HfZrN2 (Pm)

The starting structure is that of HfN (Fm-3m), with 1/2 of the Hf replaced by Zr in one ordered arrangement.

Structure relaxed by r2SCAN in our DFT code. Relaxed separately: the machine-learned potential PET-OMat-S.

Computing times, on virtual CPUs of a shared Intel Xeon (Granite Rapids) server
Method | k-points | One run
r2SCAN (our DFT code) | 6×10×4 | 2.6 min on 4 CPUs
r2SCAN (VASP) | 6×10×4 | not given
LAK (VASP) | 6×10×4 | not given
PET-OMat-S | n/a | under 1 s on 1 CPU
One run is the wall time to compute the 12-atom cell from scratch, at fixed geometry with those k-points, plus any analysis of its bands, orbitals and charges, which differs between methods.

The density of states is a broadened average over interpolated bands, and can be 20% or more from the value at the Fermi level itself.

The crystal is monoclinic (Pm). Its primitive cell in POSCAR format:
HfZrN2
1.0
-5.5846 0 0.0034
0 3.2161 0
0.0048 0 -7.9062
N Zr Hf
6 3 3
Direct
0.328 0 0.1641
0.839 0.5 0.1621
0.007 0 0.4944
0.1672 0.5 0.8408
0.4927 0.5 0.4968
0.6661 0 0.8417
0.6665 0 0.335
0.8312 0.5 0.6648
0.3353 0 0.6673
0.9989 0 0.9981
0.5014 0.5 0.0008
0.1666 0.5 0.3341

At 0 K, PET-OMat-S finds no imaginary vibration in a supercell of 24 atoms.

Formation energy (eV/atom): r2SCAN gives −1.919, PET-OMat-S gives −1.820
Bulk modulus (GPa): PET-OMat-S gives 243
Density of states within 0.4 eV of E_F (states/eV per atom): r2SCAN gives 0.30